Monoclinic Co2AuAgSn4 from first principles

Co2AuAgSn4 was modelled from Ni2AuAgSn4 (C2/m; itself made from NiAuSn2 by substitution) by replacing Ni by Co.

Method
Structure relaxed by r2SCAN in a DFT program. Relaxed separately: the hybrid HSE06, PBEsol and the machine-learned potential MACE-MPA-0.

Computing times, on virtual CPUs of a shared AMD EPYC server
Method | k-points | One run
r2SCAN | 9×9×9 | 2 min on 2 CPUs
PBEsol | 9×9×9 | 2.2 min on 1 CPU
r2SCAN (second run) | 9×9×9 | 2.4 min on 4 CPUs
HSE06 | 7×7×7 | 69 s on 8 CPUs
MACE-MPA-0 | n/a | under 1 s on 1 CPU
One run is the wall time to compute the 8-atom cell from scratch, at fixed geometry with those k-points, plus any analysis of its bands, orbitals and charges, which differs between methods.

The properties listed below are for a state with no moment on Co. HSE06 tends to make a metal's bands too wide and its moments too large, so a GGA is often nearer to measurement. The density of states is a broadened average over interpolated bands, and can be 20% or more from the value at the Fermi level itself.

Properties
Property | Method and value
Formation energy (eV/atom) | r2SCAN gives 0.039, HSE06 gives 0.112, PBEsol gives −0.111, MACE-MPA-0 gives −0.059
Volume per atom (Å³) | r2SCAN gives 19.41, HSE06 gives 19.29, PBEsol gives 19.01, MACE-MPA-0 gives 19.92
Bulk modulus (GPa) | r2SCAN gives 105, PBEsol gives 111, MACE-MPA-0 gives 87
Density of states within 0.4 eV of E_F (states/eV per atom) | r2SCAN gives 0.58, HSE06 gives 0.42, PBEsol gives 0.62
Shear modulus (GPa) | r2SCAN gives 43, PBEsol gives 44, MACE-MPA-0 gives 36
Debye temperature from elasticity (K) | r2SCAN gives 262, PBEsol gives 265, MACE-MPA-0 gives 242

It has no band gap in r2SCAN. It has none in HSE06 either.

Stability
At 0 K, PBEsol finds no imaginary vibration at the zone centre. In r2SCAN it is unstable against its elements.

Structure
The crystal is monoclinic (C2/m). Its primitive cell in extended XYZ format, in Å:
8
Lattice="0 4.0879 0 2.4694 -2.044 5.933 6.4223 -2.044 0.0489" pbc="T T T"
Co 6.665 0 4.494
Co 2.227 0 1.488
Ag 0 0 0
Sn 3.783 2.044 1.125
Sn 7.105 0 1.941
Sn 1.786 0 4.041
Sn 5.109 -2.044 4.857
Au 4.446 0 2.991